Relaxed structures from a DFT study of Cu on Ti's site in PbTiO3 (P4mm)

They can include metastable forms and reference structures, such as a clean host or a free molecule. Learned potentials proposed many of the starting structures, and made any amorphous part.

A periodic cell (CuO36Pb12Ti11, charge -3), relaxed in r2SCAN:
60
Lattice="7.6846 -3.8423 4.4826 3.8423 7.6846 -4.4826 -3.8423 7.6846 4.4826" pbc="T T T"
O 3.832 5.727 -2.835
Ti 5.776 5.759 -2.349
O 1.933 1.93 -0.713
O 1.91 5.759 -0.652
O 5.772 5.799 -0.572
O 1.97 9.601 -0.592
Pb 7.693 3.845 0.075
Pb 0.022 7.652 0.075
Pb 3.935 7.762 0.061
Pb 7.608 7.752 0.071
Pb 3.919 11.452 0.062
Pb 0.004 11.569 0.051
Pb 0.07 0.067 0.159
Pb 0.085 3.762 0.177
Pb 3.753 3.768 0.19
O 1.909 -0.109 1.65
O -0.099 1.911 1.636
O 7.69 1.906 1.62
O 1.915 7.703 1.641
O -0.006 9.602 1.6
O 1.909 11.513 1.641
O 5.788 -0.002 1.676
O 3.938 1.923 1.678
O 5.795 3.844 1.688
O 9.569 3.83 1.652
O 1.917 3.957 1.662
O 0.005 5.799 1.669
O 3.861 5.784 1.703
O 7.671 5.762 1.655
O 3.805 9.604 1.742
O 5.774 7.652 1.752
Ti 5.755 1.917 2.144
Ti 9.608 1.917 2.077
Ti 5.769 5.745 2.148
Ti 1.936 5.775 2.148
Ti 9.612 5.776 2.11
Ti 1.896 9.613 2.109
Ti 5.768 9.614 2.06
Cu 1.902 1.902 2.4
O 5.752 -1.892 3.894
O 5.745 1.926 3.92
O 1.923 5.737 3.923
O 5.783 5.738 3.913
O -1.883 5.751 3.883
O 1.899 9.606 3.87
O 5.746 9.591 3.869
O 1.925 1.928 4.399
Pb 3.736 3.735 4.527
Pb 3.831 7.713 4.535
Pb -0.092 7.763 4.67
O 5.767 3.836 6.117
O 3.834 5.761 6.118
O 5.751 7.681 6.076
O 5.749 0.019 6.177
O 3.878 1.929 6.235
O 1.925 3.877 6.237
O 0.015 5.737 6.185
Ti 5.746 5.748 6.494
Ti 5.787 1.92 6.607
Ti 1.922 5.786 6.619

A periodic cell (CuO36Pb12Ti11, charge -1, atomic moments summing to 1.9 μB), relaxed in r2SCAN:
60
Lattice="7.6846 -3.8423 4.4826 3.8423 7.6846 -4.4826 -3.8423 7.6846 4.4826" pbc="T T T"
Pb 3.876 7.718 -4.341
O 3.843 5.748 -2.797
Ti 5.775 5.758 -2.334
O 1.925 1.915 -0.655
O 1.911 5.733 -0.598
O 5.778 5.778 -0.574
O 1.94 9.61 -0.585
Pb 0.035 3.804 0.142
Pb 3.795 3.814 0.143
Pb 7.684 3.852 0.113
Pb 0.014 7.668 0.096
Pb 3.905 7.742 0.051
Pb 7.626 7.739 0.058
Pb 0.013 11.544 0.094
Pb 3.89 11.486 0.058
O 0.005 9.605 1.646
O 1.918 -0.022 1.698
O 5.768 -0.002 1.69
O -0.021 1.914 1.695
O 3.86 1.919 1.706
O 7.681 1.914 1.67
O 5.771 3.843 1.698
O 9.59 3.837 1.691
O 1.919 3.864 1.701
O 0.005 5.772 1.677
O 3.85 5.766 1.701
O 7.681 5.76 1.681
O 1.918 7.694 1.678
O 5.762 7.689 1.688
O 3.841 9.603 1.688
O 1.922 11.525 1.676
Cu 1.917 1.921 2.105
Ti 9.607 1.911 2.128
Ti 1.933 5.776 2.143
Ti 5.764 5.762 2.145
Ti 9.601 5.774 2.135
Ti 1.912 9.61 2.135
Ti 5.764 9.611 2.14
Ti 5.757 1.919 2.153
O 5.787 -1.936 3.897
O 5.756 1.919 3.911
O -1.915 5.784 3.886
O 1.925 5.76 3.903
O 5.781 5.775 3.903
O 1.912 9.608 3.893
O 5.764 9.61 3.895
O 1.919 1.901 4.032
Pb 3.781 3.782 4.532
Pb -0.051 7.712 4.624
Pb 3.826 7.686 4.577
O 5.765 3.836 6.131
O 3.834 5.758 6.135
O 5.757 7.684 6.126
O 5.76 0.008 6.181
O 3.841 1.923 6.165
O 1.917 3.841 6.161
O 0.007 5.753 6.182
Ti 5.773 1.922 6.609
Ti 5.753 5.749 6.553
Ti 1.924 5.768 6.622

A periodic cell (CuO36Pb12Ti11, charge +1, atomic moments summing to 1.9 μB), relaxed in r2SCAN:
60
Lattice="7.6846 -3.8423 4.4826 3.8423 7.6846 -4.4826 -3.8423 7.6846 4.4826" pbc="T T T"
O 3.863 5.767 -2.972
Ti 5.726 5.83 -2.374
O 1.956 1.925 -0.672
O 2.293 6.12 -0.685
O 5.498 6.029 -0.611
O 2.176 9.374 -0.645
O 5.3 9.149 -0.536
Pb 0.013 3.797 0.11
Pb 7.651 3.832 0.131
Pb 0.053 7.66 0.081
Pb 7.621 7.688 0.088
Pb 0.03 11.549 0.08
Pb 3.844 11.471 0.097
Pb 3.775 3.785 0.188
Pb 3.848 7.655 0.291
O -0.009 1.912 1.528
O 9.61 3.864 1.517
O 1.894 -0.021 1.555
O 2.003 7.686 1.636
O 0.039 9.558 1.634
O 5.785 0.013 1.707
O 7.71 1.967 1.726
O 5.732 3.858 1.718
O 0.04 5.807 1.673
O 3.84 5.809 1.686
O 7.676 5.772 1.718
O 5.714 7.672 1.732
O 3.836 9.578 1.719
O 1.916 11.527 1.703
O 3.83 1.892 1.774
O 1.921 3.851 1.782
Ti 9.686 1.999 2.037
Cu 1.865 1.861 2.098
Ti 9.669 5.731 2.076
Ti 5.738 1.912 2.195
Ti 1.901 5.725 2.219
Ti 5.784 5.739 2.205
Ti 1.903 9.641 2.172
Ti 5.77 9.618 2.192
O 5.8 -1.86 3.89
O 5.761 1.904 3.949
O -1.888 5.748 3.854
O 1.895 9.614 3.928
O 5.752 9.596 3.948
O 5.749 5.733 3.962
O 1.902 5.778 3.97
Pb -3.77 7.748 4.439
Pb 3.86 3.857 4.618
Pb -0.027 7.736 4.604
Pb 3.828 7.716 4.622
O 5.737 3.831 6.127
O 3.844 5.75 6.141
O 5.808 -0.014 6.185
O 3.816 1.88 6.17
O 1.9 3.82 6.185
O 5.808 7.721 6.174
O -0.026 5.776 6.256
Ti 5.781 5.776 6.543
Ti 5.783 1.909 6.584
Ti 1.893 5.784 6.616

A periodic cell (CuO36Pb12Ti11, charge -2, atomic moments summing to 1 μB), relaxed in r2SCAN:
60
Lattice="7.6846 -3.8423 4.4826 3.8423 7.6846 -4.4826 -3.8423 7.6846 4.4826" pbc="T T T"
Pb 3.882 7.726 -4.345
O 3.841 5.746 -2.82
Ti 5.781 5.764 -2.342
O 1.93 1.921 -0.713
O 1.912 5.717 -0.631
O 5.774 5.789 -0.576
O 1.964 9.605 -0.59
Pb 7.703 3.847 0.097
Pb 0.025 7.664 0.085
Pb 3.956 7.795 0.067
Pb 7.582 7.779 0.072
Pb 3.928 11.443 0.074
Pb 0.011 11.564 0.068
Pb 0.05 3.794 0.151
Pb 3.782 3.805 0.16
O 7.682 1.911 1.647
O -0.002 9.605 1.609
O 1.912 -0.042 1.704
O 5.77 0.005 1.672
O -0.039 1.913 1.693
O 3.87 1.92 1.722
O 5.777 3.836 1.683
O 9.59 3.834 1.671
O 1.914 3.879 1.711
O 0.013 5.775 1.665
O 3.855 5.763 1.705
O 7.682 5.753 1.68
O 1.911 7.691 1.674
O 5.768 7.651 1.748
O 3.806 9.605 1.744
O 1.911 11.523 1.672
Cu 1.912 1.918 2.104
Ti 5.743 1.919 2.139
Ti 9.606 1.912 2.095
Ti 1.944 5.767 2.144
Ti 9.612 5.781 2.125
Ti 1.893 9.611 2.127
Ti 5.767 9.615 2.065
Ti 5.771 5.743 2.154
O 5.792 -1.911 3.901
O 5.75 1.918 3.903
O 1.921 5.744 3.907
O 5.783 5.749 3.915
O -1.892 5.792 3.893
O 1.879 9.61 3.892
O 5.749 9.602 3.86
O 1.913 1.906 4.319
Pb 3.724 3.729 4.525
Pb 3.835 7.709 4.543
Pb -0.065 7.726 4.635
O 5.771 3.827 6.114
O 3.827 5.765 6.115
O 5.758 7.687 6.083
O 5.761 0.012 6.186
O 3.875 1.924 6.22
O 1.919 3.874 6.216
O 0.01 5.756 6.189
Ti 5.74 5.742 6.495
Ti 5.79 1.921 6.614
Ti 1.924 5.787 6.621

A periodic cell (CuO36Pb12Ti11, atomic moments summing to 1 μB), relaxed in r2SCAN:
60
Lattice="7.6846 -3.8423 4.4826 3.8423 7.6846 -4.4826 -3.8423 7.6846 4.4826" pbc="T T T"
Pb 3.879 7.729 -4.318
O 3.844 5.744 -2.793
Ti 5.774 5.767 -2.342
O 1.933 1.926 -0.623
O 1.926 5.746 -0.594
O 5.789 5.765 -0.577
O 1.94 9.63 -0.579
Pb 3.885 7.729 0.038
Pb 7.687 3.845 0.148
Pb 0.008 7.67 0.105
Pb 7.604 7.734 0.085
Pb 0.005 11.533 0.111
Pb 3.89 11.487 0.068
Pb 0.032 3.796 0.16
Pb 3.816 3.811 0.168
O 1.927 -0.018 1.691
O 5.763 -0.01 1.71
O -0.028 1.918 1.686
O 3.867 1.92 1.695
O 7.671 1.908 1.687
O 9.586 3.839 1.706
O 1.922 3.859 1.681
O 5.777 3.85 1.717
O 0.001 5.767 1.676
O 3.852 5.768 1.699
O 7.675 5.771 1.688
O 1.919 7.688 1.684
O 5.753 7.694 1.69
O 0.004 9.611 1.662
O 3.847 9.601 1.666
O 1.929 11.528 1.666
Cu 1.921 1.926 2.052
Ti 9.608 1.913 2.133
Ti 1.929 5.765 2.139
Ti 9.603 5.776 2.14
Ti 1.922 9.607 2.128
Ti 5.749 1.916 2.169
Ti 5.753 5.771 2.164
Ti 5.757 9.61 2.171
O 5.739 -1.931 3.908
O 1.922 1.914 3.948
O 5.74 1.914 3.929
O -1.899 5.737 3.886
O 1.923 5.746 3.902
O 5.757 5.775 3.922
O 1.931 9.617 3.889
O 5.745 9.601 3.923
Pb 3.791 3.791 4.542
Pb -0.054 7.716 4.629
Pb 3.813 7.68 4.609
O 5.749 7.682 6.147
O 5.741 0.008 6.165
O 3.829 1.923 6.17
O 1.916 3.832 6.165
O 5.764 3.84 6.16
O 0.006 5.741 6.159
O 3.832 5.753 6.157
Ti 5.769 1.918 6.609
Ti 1.913 5.757 6.634
Ti 5.76 5.754 6.585

A periodic cell (CuO36Pb12Ti11, atomic moments summing to 2.8 μB), relaxed in r2SCAN:
60
Lattice="7.6846 -3.8423 4.4826 3.8423 7.6846 -4.4826 -3.8423 7.6846 4.4826" pbc="T T T"
Pb 3.861 7.72 -4.343
O 3.848 5.758 -2.785
Ti 5.777 5.784 -2.351
O 1.936 1.931 -0.638
O 1.917 5.736 -0.595
O 5.823 5.833 -0.586
O 1.932 9.629 -0.598
Pb 0.043 3.807 0.121
Pb 3.809 3.817 0.148
Pb 7.67 3.848 0.118
Pb 0.012 7.67 0.106
Pb 3.869 7.71 0.062
Pb 0.01 11.54 0.102
Pb 3.861 11.525 0.113
Pb 7.613 7.74 0.17
O 1.927 -0.017 1.643
O 5.757 -0.004 1.684
O -0.011 1.917 1.685
O 3.859 1.915 1.658
O 7.668 1.912 1.692
O 1.931 3.847 1.692
O 5.773 3.847 1.723
O 9.584 3.845 1.695
O 0.002 5.758 1.67
O 3.849 5.77 1.702
O 7.673 5.796 1.66
O 1.911 7.685 1.679
O 5.762 7.695 1.702
O 0.008 9.61 1.654
O 3.852 9.599 1.669
O 1.942 11.534 1.667
Cu 1.934 1.908 2.037
Ti 9.599 1.914 2.131
Ti 1.93 5.759 2.147
Ti 9.613 5.77 2.128
Ti 1.918 9.604 2.126
Ti 5.745 1.909 2.158
Ti 5.749 5.76 2.161
Ti 5.752 9.616 2.178
O 5.721 -1.884 3.897
O 2.049 1.768 3.933
O 5.703 1.875 3.919
O -1.886 5.739 3.878
O 1.918 5.749 3.903
O 5.766 5.773 3.917
O 1.924 9.61 3.883
O 5.749 9.611 3.929
Pb 3.816 3.822 4.556
Pb -0.03 7.718 4.587
Pb 3.817 7.69 4.592
O 5.73 0.006 6.141
O 5.763 3.837 6.148
O 0.007 5.739 6.137
O 5.757 7.689 6.142
O 3.831 1.916 6.182
O 1.917 3.835 6.17
O 3.832 5.758 6.161
Ti 5.779 1.923 6.604
Ti 1.917 5.779 6.617
Ti 5.761 5.766 6.573

A periodic cell (CuO36Pb12Ti11, charge -3), relaxed in r2SCAN:
60
Lattice="7.6846 -3.8423 4.4826 3.8423 7.6846 -4.4826 -3.8423 7.6846 4.4826" pbc="T T T"
O 3.84 5.745 -2.831
Ti 5.794 5.718 -2.364
O 1.961 1.942 -0.688
O 5.784 5.749 -0.594
O 1.944 5.793 -0.629
O 1.969 9.562 -0.566
Pb 0.057 0.055 0.129
Pb 7.692 3.828 0.082
Pb 0.027 7.644 0.1
Pb 3.88 7.68 0.092
Pb 7.711 7.686 0.096
Pb 0.013 11.564 0.059
Pb 0.143 3.722 0.249
Pb 3.735 3.721 0.256
O 1.921 -0.138 1.539
O 7.702 1.903 1.64
O 0.013 9.606 1.613
O 1.918 11.515 1.647
O 5.811 0.001 1.685
O -0.106 1.876 1.651
O 3.97 1.893 1.699
O 5.805 3.847 1.733
O 9.568 3.819 1.651
O 1.938 3.995 1.709
O 0.018 5.806 1.718
O 3.875 5.808 1.75
O 7.685 5.76 1.659
O 1.916 7.699 1.668
O 5.795 7.673 1.676
O 3.823 9.598 1.715
Ti 9.624 1.919 2.1
Ti 9.627 5.753 2.139
Ti 1.92 9.617 2.106
Ti 5.786 9.616 2.056
Ti 5.779 1.909 2.182
Ti 1.94 5.78 2.2
Ti 5.785 5.758 2.15
Cu 1.939 1.298 2.744
O 5.745 -1.861 3.909
O -1.909 5.766 3.887
O 5.823 5.796 3.91
O 1.933 9.62 3.867
O 5.75 9.566 3.857
O 5.766 1.903 3.956
O 1.938 5.732 3.98
O 1.935 2.164 4.38
Pb 3.748 3.744 4.513
Pb 0.128 3.761 4.504
Pb 3.85 7.712 4.561
Pb -0.045 7.756 4.647
O 5.792 3.845 6.149
O 5.774 7.689 6.096
O 5.766 0.003 6.221
O 3.886 1.93 6.218
O 0.025 5.758 6.198
O 3.859 5.773 6.153
O 1.937 3.889 6.292
Ti 5.763 5.752 6.518
Ti 5.795 1.925 6.617
Ti 1.934 5.788 6.628

A periodic cell (CuO36Pb12Ti11, charge -3), relaxed in r2SCAN:
60
Lattice="7.6846 -3.8423 4.4826 3.8423 7.6846 -4.4826 -3.8423 7.6846 4.4826" pbc="T T T"
O 3.826 5.746 -2.854
Ti 5.771 5.76 -2.361
O 1.941 1.948 -0.712
O 1.918 5.79 -0.665
O 5.758 5.816 -0.586
O 1.972 9.603 -0.607
Pb 3.941 11.447 0.049
Pb 0.004 11.577 0.044
Pb 0.053 0.056 0.117
Pb 7.68 3.854 0.067
Pb 0.018 7.664 0.074
Pb 3.911 7.747 0.068
Pb 7.625 7.742 0.073
Pb 0.099 3.767 0.181
Pb 3.729 3.758 0.211
O 1.894 -0.112 1.601
O -0.101 1.912 1.623
O 7.685 1.926 1.617
O 9.565 3.842 1.632
O 7.664 5.781 1.643
O 1.912 7.715 1.642
O -0.007 9.615 1.595
O 1.9 11.524 1.641
O 5.789 0.015 1.674
O 3.931 1.923 1.692
O 5.788 3.858 1.693
O 1.909 3.975 1.68
O 0.006 5.814 1.67
O 3.856 5.809 1.713
O 5.768 7.672 1.729
O 3.801 9.615 1.743
Ti 9.607 1.927 2.062
Ti 5.766 5.761 2.146
Ti 9.613 5.778 2.096
Ti 1.896 9.628 2.112
Ti 5.764 9.627 2.052
Ti 5.749 1.928 2.151
Ti 1.93 5.785 2.161
Cu 1.83 1.743 2.452
O 5.739 -1.857 3.902
O 5.75 1.935 3.926
O 1.916 5.749 3.937
O -1.895 5.759 3.874
O 5.787 5.768 3.908
O 1.892 9.623 3.873
O 5.745 9.599 3.862
O 1.921 2.02 4.398
Pb 3.726 3.745 4.52
Pb 3.83 7.724 4.544
Pb -0.089 7.768 4.661
O 5.767 3.848 6.121
O 3.833 5.777 6.125
O 5.749 7.693 6.075
O 5.749 0.026 6.165
O 3.876 1.941 6.228
O 0.011 5.76 6.189
O 1.927 3.899 6.263
Ti 5.744 5.76 6.495
Ti 5.785 1.929 6.6
Ti 1.915 5.801 6.624

A periodic cell (CuO69Pb23Ti22, charge -3), relaxed in r2SCAN:
115
Lattice="-11.5269 3.8423 0 0 -11.5269 4.4826 -3.8423 7.6846 8.9651" pbc="T T T"
Pb -11.449 3.917 0.208
O -3.843 -1.947 1.677
O -9.6 -0.018 1.657
O -5.75 -0.013 1.677
O -1.952 -0.021 1.714
O -11.534 1.879 1.721
O -7.665 1.881 1.712
O -3.85 1.901 1.667
O -9.606 3.729 1.688
Ti -9.609 -1.916 2.117
Ti -5.763 -1.926 2.123
Ti -1.915 -1.926 2.145
Ti -5.755 1.921 2.144
Ti -9.595 1.916 2.165
Ti -1.922 1.919 2.164
O -9.605 -5.761 3.808
O -5.745 -5.763 3.875
O -1.937 -5.754 3.898
O -9.605 -1.895 3.871
O -5.754 -1.913 3.881
O -1.932 -1.932 3.904
O -9.598 1.947 3.944
O -5.75 1.907 3.904
O -1.891 1.915 3.944
O -9.596 5.778 4.436
Pb -3.846 -7.686 4.608
Pb -3.863 -3.846 4.598
Pb -11.527 0.003 4.594
Pb -7.687 0.001 4.592
Pb -3.822 0.005 4.588
Pb -3.843 3.848 4.588
Pb -11.434 3.935 4.567
Pb -7.766 3.931 4.571
Pb -7.768 -7.602 4.698
Pb -11.45 -3.926 4.692
Pb -7.773 -3.925 4.696
O -9.609 0.007 6.142
O -5.732 -7.693 6.208
O -1.953 -7.674 6.197
O -11.635 -5.77 6.168
O -7.582 -5.76 6.182
O -3.837 -5.747 6.151
O -5.736 -3.824 6.196
O -1.936 -3.828 6.161
O -9.611 -3.734 6.17
O -11.545 -1.882 6.19
O -7.672 -1.882 6.19
O -3.838 -1.902 6.158
O -5.749 0.008 6.152
O -11.529 1.915 6.179
O -7.684 1.914 6.168
O -3.853 1.925 6.155
O -13.455 3.848 6.178
O -5.75 3.849 6.175
O -13.457 7.683 6.162
O -9.604 3.806 6.251
O -11.565 5.765 6.258
O -7.642 5.769 6.265
Ti -1.928 -5.759 6.622
Ti -9.607 -1.921 6.638
Ti -5.764 -1.915 6.619
Ti -1.914 -1.908 6.614
Ti -9.605 1.905 6.626
Ti -5.778 1.934 6.604
Ti -13.466 5.768 6.63
Ti -9.601 5.77 6.563
Ti -5.742 5.769 6.645
Ti -5.769 -5.762 6.653
Cu -9.624 -5.785 6.93
O -5.787 -5.758 8.432
O -13.461 -1.909 8.38
O -9.608 -1.947 8.418
O -5.756 -1.901 8.377
O -13.45 1.923 8.376
O -9.603 1.888 8.39
O -5.768 1.919 8.364
O -9.61 5.75 8.373
O -5.734 5.748 8.405
O -13.481 5.767 8.392
O -13.443 9.574 8.357
Pb -11.443 -3.928 9.047
Pb -7.785 -3.94 9.044
Pb -11.495 3.875 9.037
Pb -7.699 3.86 9.049
Pb -3.877 -3.853 9.067
Pb -11.519 -0.03 9.065
Pb -7.688 -0.022 9.071
Pb -3.86 0.01 9.066
Pb -3.841 3.861 9.083
Pb -11.503 7.685 9.057
Pb -7.684 7.665 9.062
O -3.83 -5.763 10.636
O -3.852 -1.915 10.615
O -13.45 -0.003 10.613
O -9.607 0.007 10.64
O -5.771 0.001 10.639
O -11.522 1.922 10.612
O -7.688 1.917 10.635
O -3.854 1.919 10.645
O -9.608 3.836 10.63
O -5.781 3.83 10.646
O -13.447 3.851 10.607
O -11.524 5.759 10.633
O -9.606 -3.8 10.748
O -5.756 -3.843 10.657
O -11.521 -1.913 10.652
O -7.692 -1.909 10.654
Ti -13.448 1.925 11.021
Ti -13.432 -1.93 11.086
Ti -9.608 -1.901 11.132
Ti -5.78 -1.932 11.09
Ti -9.608 1.919 11.087
Ti -5.77 1.918 11.109
O -5.793 -1.929 12.843
O -9.601 -1.9 12.89

A periodic cell (CuO69Pb23Ti22, charge -1, atomic moments summing to 1.9 μB), relaxed in r2SCAN:
115
Lattice="-11.5269 3.8423 0 0 -11.5269 4.4826 -3.8423 7.6846 8.9651" pbc="T T T"
Pb -11.492 3.875 0.136
O -3.845 -1.93 1.673
O -9.608 -0.001 1.672
O -5.76 -0.004 1.673
O -1.93 -0.007 1.686
O -11.531 1.908 1.684
O -7.682 1.909 1.687
O -3.84 1.915 1.674
O -9.605 3.82 1.691
Ti -9.607 -1.92 2.124
Ti -5.765 -1.922 2.13
Ti -1.923 -1.926 2.135
Ti -9.605 1.926 2.142
Ti -5.759 1.919 2.133
Ti -1.915 1.919 2.143
O -9.605 -5.768 3.835
O -5.763 -5.765 3.881
O -1.93 -5.76 3.888
O -9.608 -1.924 3.88
O -5.759 -1.918 3.885
O -1.932 -1.932 3.889
O -9.604 1.927 3.902
O -5.754 1.911 3.887
O -1.913 1.92 3.903
O -9.605 5.756 4.02
Pb -11.46 3.908 4.538
Pb -7.744 3.909 4.54
Pb -7.72 -7.653 4.624
Pb -3.842 -7.688 4.584
Pb -11.497 -3.879 4.622
Pb -7.722 -3.874 4.626
Pb -3.852 -3.839 4.583
Pb -11.533 0.004 4.584
Pb -7.679 0.004 4.581
Pb -3.833 0.001 4.582
Pb -3.844 3.848 4.583
O -5.761 0.01 6.149
O -3.848 1.928 6.149
O -5.75 -7.689 6.169
O -1.929 -7.685 6.166
O -11.546 -5.768 6.176
O -7.665 -5.764 6.182
O -3.844 -5.759 6.15
O -9.607 -3.826 6.175
O -5.753 -3.836 6.168
O -1.924 -3.836 6.15
O -11.531 -1.911 6.161
O -7.682 -1.909 6.164
O -3.838 -1.913 6.151
O -9.607 -0.004 6.152
O -11.522 1.917 6.156
O -7.69 1.918 6.153
O -9.604 3.842 6.175
O -13.453 3.851 6.156
O -5.758 3.854 6.158
O -11.527 5.766 6.174
O -7.682 5.77 6.176
O -13.449 7.684 6.151
Cu -9.606 -5.767 6.579
Ti -5.77 -5.764 6.623
Ti -1.923 -5.76 6.605
Ti -9.605 -1.927 6.616
Ti -5.761 -1.911 6.607
Ti -1.909 -1.908 6.601
Ti -9.605 1.917 6.606
Ti -5.776 1.939 6.596
Ti -13.452 5.769 6.604
Ti -9.604 5.768 6.612
Ti -5.756 5.769 6.614
O -5.769 -5.76 8.385
O -13.453 -1.915 8.36
O -9.604 -1.926 8.378
O -5.757 -1.905 8.362
O -13.442 1.933 8.361
O -9.603 1.918 8.366
O -5.772 1.931 8.357
O -13.451 5.771 8.363
O -9.604 5.765 8.372
O -5.764 5.758 8.372
O -13.438 9.598 8.355
Pb -11.471 -3.894 9.022
Pb -7.746 -3.898 9.024
Pb -3.855 -3.839 9.049
Pb -11.526 -0.01 9.048
Pb -3.852 0.013 9.046
Pb -11.525 3.848 9.05
Pb -7.683 -0.006 9.06
Pb -7.682 3.838 9.061
Pb -3.844 3.851 9.059
Pb -11.526 7.696 9.062
Pb -7.676 7.683 9.065
O -3.836 -5.759 10.63
O -5.758 -3.845 10.634
O -11.519 -1.914 10.632
O -7.689 -1.913 10.64
O -3.85 -1.918 10.611
O -13.445 -0.004 10.611
O -9.605 0.003 10.633
O -5.767 0 10.631
O -11.524 1.923 10.616
O -7.688 1.921 10.64
O -3.846 1.923 10.635
O -13.451 3.848 10.614
O -9.608 3.841 10.633
O -5.767 3.837 10.637
O -11.528 5.765 10.633
O -9.607 -3.839 10.656
Ti -13.451 1.92 11.048
Ti -13.434 -1.926 11.078
Ti -9.605 -1.915 11.098
Ti -5.773 -1.93 11.083
Ti -9.61 1.921 11.089
Ti -5.766 1.918 11.098
O -5.771 -1.932 12.841
O -9.599 -1.926 12.855

A periodic cell (CuO69Pb23Ti22, charge +1, atomic moments summing to 1.9 μB), relaxed in r2SCAN:
115
Lattice="-11.5269 3.8423 0 0 -11.5269 4.4826 -3.8423 7.6846 8.9651" pbc="T T T"
O -1.901 0.001 1.535
O -11.521 1.936 1.529
O -9.625 3.818 1.526
O -9.626 0.022 1.729
O -5.768 0.009 1.713
O -3.821 1.895 1.731
O -1.895 -3.812 1.75
O -3.809 -1.889 1.771
O -7.7 1.938 1.754
Ti -1.846 -1.847 2.08
Ti -1.863 1.869 2.099
Ti -9.649 1.98 2.099
Ti -9.601 -1.907 2.152
Ti -5.751 -1.909 2.175
Ti -5.755 1.921 2.174
O -9.579 -5.75 3.824
O -1.572 -1.577 3.839
O -1.928 -5.767 3.931
O -5.737 -5.731 3.915
O -9.603 -1.928 3.912
O -5.789 -1.899 3.934
O -1.674 1.664 3.861
O -5.75 1.916 3.928
O -9.872 2.182 3.86
O -10.052 5.311 3.91
Pb -7.758 3.856 4.536
Pb -7.687 -7.651 4.606
Pb -3.832 -7.709 4.618
Pb -11.491 -3.862 4.601
Pb -3.889 -3.897 4.615
Pb -7.674 -0.051 4.602
Pb -11.513 -0.01 4.592
Pb -3.823 0.004 4.567
Pb -3.863 3.865 4.586
Pb -7.749 -3.91 4.657
Pb -11.514 3.834 4.758
O -11.546 -5.788 6.016
O -5.789 0.001 6.147
O -11.52 1.979 6.147
O -7.705 1.953 6.142
O -13.367 3.847 6.126
O -5.742 3.832 6.127
O -7.71 5.723 6.133
O -13.424 7.657 6.131
O -5.729 -7.691 6.19
O -1.907 -7.706 6.224
O -7.683 -5.791 6.243
O -3.832 -5.745 6.164
O -9.63 -3.856 6.243
O -5.74 -3.844 6.179
O -1.9 -3.814 6.178
O -11.527 -1.907 6.18
O -7.694 -1.914 6.17
O -3.817 -1.872 6.172
O -9.627 0.016 6.169
O -3.82 1.881 6.158
O -9.653 3.841 6.188
O -11.519 5.728 6.194
Cu -9.668 -5.834 6.54
Ti -5.784 -5.781 6.65
Ti -1.912 -5.783 6.627
Ti -9.618 -1.961 6.647
Ti -5.772 -1.917 6.606
Ti -5.772 1.926 6.584
Ti -5.771 5.743 6.589
Ti -13.458 5.79 6.642
Ti -1.937 -1.945 6.657
Ti -9.577 1.899 6.653
Ti -9.589 5.777 6.669
O -5.775 1.936 8.341
O -5.801 5.72 8.344
O -13.406 9.575 8.344
O -5.731 -5.791 8.409
O -13.449 -1.926 8.382
O -9.603 -1.922 8.402
O -5.793 -1.938 8.365
O -13.447 1.923 8.41
O -9.58 1.905 8.406
O -13.458 5.785 8.396
O -9.575 5.78 8.422
Pb -11.495 -3.92 9.021
Pb -3.84 -3.852 9.074
Pb -7.661 -3.814 9.073
Pb -11.501 -0.017 9.075
Pb -7.675 0.021 9.078
Pb -3.857 0.024 9.084
Pb -3.842 3.832 9.055
Pb -11.505 3.871 9.092
Pb -7.652 3.869 9.12
Pb -11.534 7.718 9.118
Pb -7.705 7.701 9.064
O -3.835 -5.785 10.637
O -9.609 -3.876 10.625
O -5.784 -3.854 10.627
O -11.512 -1.937 10.625
O -7.686 -1.948 10.614
O -3.852 -1.927 10.637
O -13.437 -0.011 10.632
O -11.503 1.929 10.636
O -13.447 3.858 10.626
O -9.59 0.001 10.673
O -5.772 0.006 10.65
O -7.67 1.938 10.67
O -3.846 1.918 10.664
O -9.591 3.858 10.676
O -11.523 5.776 10.672
Ti -13.431 1.934 11.038
Ti -13.419 -1.929 11.072
Ti -9.611 -1.922 11.089
Ti -5.766 -1.91 11.09
Ti -9.592 1.933 11.117
Ti -5.755 1.937 11.14
O -9.599 -1.943 12.847
O -5.788 -1.9 12.844
Pb -15.318 0.043 13.415
